Relaxed structures: AlIn

Films of AlIn with (101) faces were cut to different thicknesses. Each has the bulk's composition, and bare surfaces. Indices refer to the conventional cell of the ordered crystal (P4/mmm). On the cubic axes of the simpler crystal in which In and Al aren't told apart, (101) is of the type {111}. The in-plane lattice was held at the bulk's, and all atoms relaxed.

AlIn (P4/mmm), relaxed in PBE (GPAW):
{"group": "P4/mmm", "cell": {"a": 3.207, "c": 4.288}, "sites": [["Al", "1d", 0.5, 0.5, 0.5], ["In", "1a", 0, 0, 0]]}

The (101) surface of AlIn (P4/mmm), 5.1 Å film, relaxed in PBE (GPAW):
4
Lattice="5.3535 0 0 0 3.2075 0 0 0 15.5746" pbc="T T F"
In 3.311 0 6.298
Al 0.637 1.604 6.669
Al 4.298 1.604 8.906
In 1.623 0 9.276

The (101) surface of AlIn (P4/mmm), 7.7 Å film, relaxed in PBE (GPAW):
6
Lattice="5.3535 0 0 0 3.2075 0 0 0 18.1493" pbc="T T F"
In 3.184 0 6.39
Al 0.448 1.604 6.679
In 1.505 0 9.075
Al 4.182 1.604 9.075
Al 2.562 1.604 11.47
In 5.179 0 11.759

The (101) surface of AlIn (P4/mmm), 10.3 Å film, relaxed in PBE (GPAW):
8
Lattice="5.3535 0 0 0 3.2075 0 0 0 20.7239" pbc="T T F"
In 3.316 0 6.329
Al 0.619 1.604 6.768
Al 4.304 1.604 8.971
In 1.706 0 9.226
In 4.733 0 11.498
Al 2.135 1.604 11.753
Al 0.467 1.604 13.956
In 3.124 0 14.395

The (101) surface of AlIn (P4/mmm), 12.9 Å film, relaxed in PBE (GPAW):
10
Lattice="5.3535 0 0 0 3.2075 0 0 0 23.2986" pbc="T T F"
In 3.051 0 6.28
Al 0.296 1.604 6.811
In 1.49 0 9.118
Al 4.049 1.604 9.127
In 4.934 0 11.649
Al 2.258 1.604 11.649
In 3.025 0 14.181
Al 0.466 1.604 14.171
Al 4.219 1.604 16.487
In 1.464 0 17.019
